Relaxed structures: BeI2

A uniaxial stress strained BeI2 along [001]. Positive strain is tensile. The atoms and the rest of the lattice relaxed, so that the only stress is the imposed one.

BeI2 (Ibam), -0.8% uniaxial strain along [001], relaxed in PBE+D3(BJ) (GPAW):
{"group": "Ibam", "cell": {"a": 5.94, "b": 11.313, "c": 5.928}, "sites": [["Be", "4a", 0, 0, 0.25], ["I", "8j", 0.2271, 0.1194, 0]]}

BeI2 (Ibam), +0.8% uniaxial strain along [001], relaxed in PBE+D3(BJ) (GPAW):
{"group": "Ibam", "cell": {"a": 5.945, "b": 11.231, "c": 6.024}, "sites": [["Be", "4a", 0, 0, 0.25], ["I", "8j", 0.2254, 0.1192, 0]]}

BeI2 (Ibam), +1.6% uniaxial strain along [001], relaxed in PBE+D3(BJ) (GPAW):
{"group": "Ibam", "cell": {"a": 5.951, "b": 11.189, "c": 6.072}, "sites": [["Be", "4a", 0, 0, 0.25], ["I", "8j", 0.2246, 0.1191, 0]]}

BeI2 (Ibam), +1.6% uniaxial strain along [001], other dimensions held, relaxed in PBE+D3(BJ) (GPAW) (doubtful: a control may not isolate what it is meant to, or may not be quite as described):
{"group": "Ibam", "cell": {"a": 5.932, "b": 11.252, "c": 6.072}, "sites": [["Be", "4a", 0, 0, 0.25], ["I", "8j", 0.2248, 0.1187, 0]]}
